Relaxed structures: WTiO4

The amount of Nb in WTiO4 was varied, by putting it in place of one W atom (site 1 of 2) in cells of 36 and 24 atoms. In each cell the atoms and the lattice relaxed.

WTiO4 (Cm), relaxed in r2SCAN:
{"group": "Cm", "cell": {"a": 12.245, "b": 3.884, "c": 6.577, "beta": 110.39}, "sites": [["O", "2a", 0.059, 0, 0.3271], ["O", "2a", 0.1264, 0.5, 0.6726], ["O", "2a", 0.1559, 0, 0.0024], ["O", "2a", 0.2215, 0.5, 0.3387], ["O", "2a", 0.2677, 0, 0.6447], ["O", "2a", 0.3499, 0.5, 0.0136], ["O", "2a", 0.3893, 0, 0.3301], ["O", "2a", 0.434, 0.5, 0.6581], ["Ti", "2a", 0.0928, 0, 0.6586], ["Ti", "2a", 0.2974, 0.5, 0.7354], ["W", "2a", 0.2062, 0, 0.2853], ["W", "2a", 0.3999, 0.5, 0.3334]]}

Nb substituting for W (site 1 of 2) in WTiO4 (Cm), 16.7% Nb, relaxed in PBEsol:
36
Lattice="-4.0442 -1.8482 -6.1196 1.9053 3.8496 -6.2078 6.2309 -6.0051 -0.0945" pbc="T T T"
O 2.011 -2.094 -10.419
O 3.992 -4.082 -10.222
O -0.049 0.126 -10.237
O 2.07 -3.997 -8.422
O -0.031 -1.89 -8.364
Ti 3.862 -0.162 -8.358
O 1.924 0 -8.391
O -0.275 1.97 -8.279
O 4.235 -2.048 -8.238
O -1.886 0.004 -8.078
Ti 3.948 -4.1 -7.999
Ti 6.183 -2.107 -7.986
Ti 0.171 -3.802 -7.876
Ti 0.084 0.032 -7.818
O 3.948 -0.019 -6.29
O 4.002 -4.04 -6.193
O 6.227 -2.161 -6.216
O -2.366 -1.929 -6.211
O 0.235 -3.821 -6.142
O 0.264 -0.058 -6.108
W 4.051 0.052 -4.531
Nb -2.342 -1.849 -4.446
O 6.188 -4.21 -4.301
W 4.118 -3.931 -4.328
W 6.059 -2.266 -4.344
W 0.158 -3.963 -4.197
O 2.139 -3.889 -4.178
O -0.118 -1.949 -4.166
O 4.078 -1.901 -4.168
O 2.14 0.006 -4.181
O 4.298 -5.962 -4.119
W 0.246 -0.087 -4.132
O 4.092 -3.968 -2.219
O 2.297 -2.009 -2.071
Ti 1.84 -0.106 -2.107
O -0.093 -0.006 -2.137

Nb substituting for W (site 1 of 2) in WTiO4 (Cm), 25% Nb, relaxed in PBEsol:
24
Lattice="-6.1749 -2.0622 0.0795 -4.0946 1.844 -6.1576 1.9215 -3.8231 -6.236" pbc="T T T"
Nb -6.691 -4.087 -10.645
W -4.308 -1.943 -10.428
O -6.342 -2.202 -10.267
O -2.311 -2.018 -10.203
O -4.183 -2.046 -8.387
O -6.45 -4.023 -8.271
O -1.965 -3.908 -8.19
O -8.039 -2.068 -8.059
Ti -2.296 -1.909 -7.959
Ti -6.073 -2.097 -7.811
O 0.016 -3.875 -6.158
O -2.203 -1.957 -6.157
O -8.617 -0.192 -6.181
O -5.882 -2.019 -6.095
W -2.041 -2.064 -4.29
O 0.014 -1.816 -4.231
O -6.399 -0.142 -4.153
W -5.9 -1.976 -4.115
O -4.01 -2.029 -4.112
O -1.884 -0.058 -4.084
O -2.114 -1.999 -2.154
O -6.242 -2.057 -2.116
Ti -4.322 -1.957 -2.021
Ti -1.932 -0.054 -1.681
